Relaxed structures: MoIr3

Biaxial strain was applied to MoIr3 in the (11-20) plane. Positive strain is tensile. The atoms and the rest of the lattice relaxed, so that the only stress is the imposed one.

MoIr3 (P63/mmc), -1.2% biaxial strain in the (11-20) plane, relaxed in r2SCAN (our DFT code):
{"group": "Cmcm", "cell": {"a": 5.551, "b": 9.418, "c": 4.334}, "sites": [["Ir", "4c", 0, 0.166, 0.75], ["Ir", "8g", 0.2498, 0.0835, 0.25], ["Mo", "4c", 0, 0.3335, 0.25]]}

MoIr3 (P63/mmc), -1.2% biaxial strain in the (11-20) plane, relaxed in PBEsol (our DFT code):
{"group": "Cmcm", "cell": {"a": 5.527, "b": 9.379, "c": 4.318}, "sites": [["Ir", "4c", 0, 0.166, 0.75], ["Ir", "8g", 0.2499, 0.0836, 0.25], ["Mo", "4c", 0, 0.3335, 0.25]]}

MoIr3 (P63/mmc), -1.2% biaxial strain in the (11-20) plane, relaxed in OFR2 (VASP):
{"group": "Cmcm", "cell": {"a": 5.541, "b": 9.398, "c": 4.326}, "sites": [["Ir", "4c", 0, 0.166, 0.75], ["Ir", "8g", 0.25, 0.0836, 0.25], ["Mo", "4c", 0, 0.3335, 0.25]]}

MoIr3 (P63/mmc), +1.2% biaxial strain in the (11-20) plane, relaxed in r2SCAN (our DFT code):
{"group": "Cmcm", "cell": {"a": 5.463, "b": 9.646, "c": 4.439}, "sites": [["Ir", "4c", 0, 0.1666, 0.25], ["Ir", "8g", 0.2493, 0.0829, 0.75], ["Mo", "4c", 0, 0.3333, 0.75]]}

MoIr3 (P63/mmc), +1.2% biaxial strain in the (11-20) plane, relaxed in PBEsol (our DFT code):
{"group": "Cmcm", "cell": {"a": 5.441, "b": 9.607, "c": 4.422}, "sites": [["Ir", "4c", 0, 0.1667, 0.25], ["Ir", "8g", 0.2494, 0.0829, 0.75], ["Mo", "4c", 0, 0.3333, 0.75]]}

MoIr3 (P63/mmc), +1.2% biaxial strain in the (11-20) plane, relaxed in OFR2 (VASP):
{"group": "Cmcm", "cell": {"a": 5.45, "b": 9.627, "c": 4.431}, "sites": [["Ir", "4c", 0, 0.1668, 0.25], ["Ir", "8g", 0.2495, 0.083, 0.75], ["Mo", "4c", 0, 0.3333, 0.75]]}

MoIr3 (P63/mmc), +2.4% biaxial strain in the (11-20) plane, relaxed in r2SCAN (our DFT code):
{"group": "Cmcm", "cell": {"a": 5.428, "b": 9.761, "c": 4.492}, "sites": [["Ir", "4c", 0, 0.1667, 0.25], ["Ir", "8g", 0.2491, 0.0827, 0.75], ["Mo", "4c", 0, 0.3334, 0.75]]}

MoIr3 (P63/mmc), +2.4% biaxial strain in the (11-20) plane, relaxed in PBEsol (our DFT code):
{"group": "Cmcm", "cell": {"a": 5.407, "b": 9.72, "c": 4.475}, "sites": [["Ir", "4c", 0, 0.1668, 0.25], ["Ir", "8g", 0.2492, 0.0827, 0.75], ["Mo", "4c", 0, 0.3333, 0.75]]}

MoIr3 (P63/mmc), +2.4% biaxial strain in the (11-20) plane, relaxed in OFR2 (VASP):
{"group": "Cmcm", "cell": {"a": 5.414, "b": 9.741, "c": 4.484}, "sites": [["Ir", "4c", 0, 0.167, 0.25], ["Ir", "8g", 0.2492, 0.0827, 0.75], ["Mo", "4c", 0, 0.3335, 0.75]]}

MoIr3 (P63/mmc), +2.4% biaxial strain in the (11-20) plane, relaxed in HSE06 (our DFT code):
{"group": "Cmcm", "cell": {"a": 5.401, "b": 9.704, "c": 4.468}, "sites": [["Ir", "4c", 0, 0.1665, 0.25], ["Ir", "8g", 0.2489, 0.0824, 0.75], ["Mo", "4c", 0, 0.3336, 0.75]]}

MoIr3 (P63/mmc), +2.4% biaxial strain in the (11-20) plane, other dimensions held, relaxed in r2SCAN (our DFT code):
{"group": "Cmcm", "cell": {"a": 5.503, "b": 9.761, "c": 4.492}, "sites": [["Ir", "4c", 0, 0.1665, 0.25], ["Ir", "8g", 0.2492, 0.0829, 0.75], ["Mo", "4c", 0, 0.3334, 0.75]]}

MoIr3 (P63/mmc), +2.4% biaxial strain in the (11-20) plane, other dimensions held, relaxed in PBEsol (our DFT code):
{"group": "Cmcm", "cell": {"a": 5.481, "b": 9.72, "c": 4.475}, "sites": [["Ir", "4c", 0, 0.1666, 0.25], ["Ir", "8g", 0.2493, 0.0829, 0.75], ["Mo", "4c", 0, "1/3", 0.75]]}

MoIr3 (P63/mmc), +2.4% biaxial strain in the (11-20) plane, other dimensions held, relaxed in OFR2 (VASP):
{"group": "Cmcm", "cell": {"a": 5.492, "b": 9.741, "c": 4.484}, "sites": [["Ir", "4c", 0, 0.1667, 0.25], ["Ir", "8g", 0.2493, 0.0829, 0.75], ["Mo", "4c", 0, 0.3335, 0.75]]}
